Crystal record: Fe3TlS3 (P63/m)

Fe3TlS3 was built from Fe3TlTe3 (P63/m) by replacing Te by S.

Method
We optimised the atoms and lattice with plane-wave PBE in VASP, keeping the symmetry. For comparison we relaxed it with the machine-learned potential PET-OMat-S.

Computing times, on virtual CPUs of a shared server
Method | k-points | One run
PBE (VASP) | 4×4×7 | 3.3 min on 4 CPUs
PET-OMat-S | n/a | under 1 s on 1 CPU
One run is the wall time to compute the 14-atom cell from scratch, at fixed geometry with those k-points, plus any analysis of its bands, orbitals and charges, which differs between methods.

The density of states is a broadened average over interpolated bands, and can be 20% or more from the value at the Fermi level itself. The formation energy's elemental references include the S8 molecule. The spins were started parallel, and another order may lie lower.

Structure
The crystal is hexagonal (P63/m). Its primitive cell in POSCAR format:
Fe3TlS3
1.0
0 4.3236 -7.4887
0 4.3236 7.4887
4.1352 0 0
Fe S Tl
6 6 2
Direct
0.1545 0.9685 0.75
0.1859 0.1545 0.25
0.9685 0.8141 0.25
0.0315 0.1859 0.75
0.8141 0.8455 0.75
0.8455 0.0315 0.25
0.3266 0.27 0.75
0.0566 0.3266 0.25
0.27 0.9434 0.25
0.73 0.0566 0.75
0.9434 0.6734 0.75
0.6734 0.73 0.25
0.3333 0.6667 0.75
0.6667 0.3333 0.25

Stability
At 0 K, PET-OMat-S finds no imaginary vibration in a supercell of 28 atoms.

Properties
Property | PBE | PET-OMat-S
Formation energy (eV/atom) | −0.378 | −0.367
Spin moment per atom (μB) | 0.86 | n/a
Volume per atom (Å³) | 19.13 | 19.15
Bulk modulus (GPa) | n/a | 11
Density of states within 0.4 eV of E_F (states/eV per atom) | 0.52 | n/a

It has no band gap in PBE, and the states at the Fermi level are mainly Fe d.